Computed properties of La2IrRh (Fm-3m)

La2IrRh was built from Y2IrRh (Fm-3m) by replacing Y by La.

How was it computed?
The geometry is from r2SCAN (our DFT code, 500 eV cutoff) under symmetry constraints. Values from PBEsol (our DFT code) follow a separate relaxation.

Computing times, on virtual CPUs of a shared AMD EPYC server
Method | k-points | One run
r2SCAN (our DFT code) | 9×9×9 | 21 s on 1 CPU
PBEsol (our DFT code) | 9×9×9 | 14 s on 1 CPU
r2SCAN+D3(BJ)-ATM (our DFT code) | 9×9×9 | 13 s on 1 CPU
rMS-RPBEl (VASP) | 9×9×9 | not given
HSE06 (our DFT code) | 7×7×7 | 19 s on 4 CPUs
HSEsol+SOC (our DFT code) | 7×7×7 | 52 s on 12 CPUs
One run is the wall time to compute the 4-atom cell from scratch, at fixed geometry with those k-points, plus any analysis of its bands, orbitals and charges, which differs between methods.

The plasma energy is the unscreened one, from the bands' slopes on the Fermi surface, which was sampled on a fine grid of its own, and not on the k-mesh. It is not the plasmon's energy, which is shifted by transitions between bands. Among metals that have been measured, Drude fits to optical data mostly come within 10% of such values for simple and noble metals. They are up to about 40% lower for transition metals and their compounds, and lower still for strongly correlated ones. Spin-orbit coupling can matter with Ir: in tests on metals with 5d elements, it lowered the plasma energy by 5% typically and 17% at most. The product ρλ of resistivity and mean free path follows from the Fermi surface alone, which was sampled on a fine grid of its own, and not on the k-mesh. It assumes one mean free path λ for all electrons, and gives neither ρ nor λ by itself. The smaller it is, the less resistivity a thin film's or wire's surfaces add. As a guide to real films it is rough: among metals that have been measured, fits to resistivity against thickness match it for some, and are larger for most, at times tenfold. Spin-orbit coupling can matter with Ir: in tests on W and Pt, it raised ρλ by 10 to 25%.

Where are the atoms?
The crystal is cubic, Fm-3m (No. 225), with a = 7.163 Å. Its sites are La 8c (1/4, 1/4, 1/4); Rh 4a (0, 0, 0); Ir 4b (0, 0, 1/2).

What does the calculation predict?
Formation energy (eV/atom): r2SCAN gives −0.665, PBEsol gives −0.544
Volume per atom (Å³): r2SCAN gives 22.97, PBEsol gives 22.12
Drude plasma energy (mean over directions), in eV: r2SCAN gives 3.27, PBEsol gives 3.18
Resistivity times mean free path, ρλ (mean over directions), in 10⁻¹⁶ Ω m²: r2SCAN gives 24.48, PBEsol gives 24.36

It has no band gap in r2SCAN. It has none in HSE06 or HSEsol+SOC either.

What is known of its stability?
At 0 K, PBEsol finds an imaginary vibration in a supercell of 108 atoms, which may only come from too few k-points.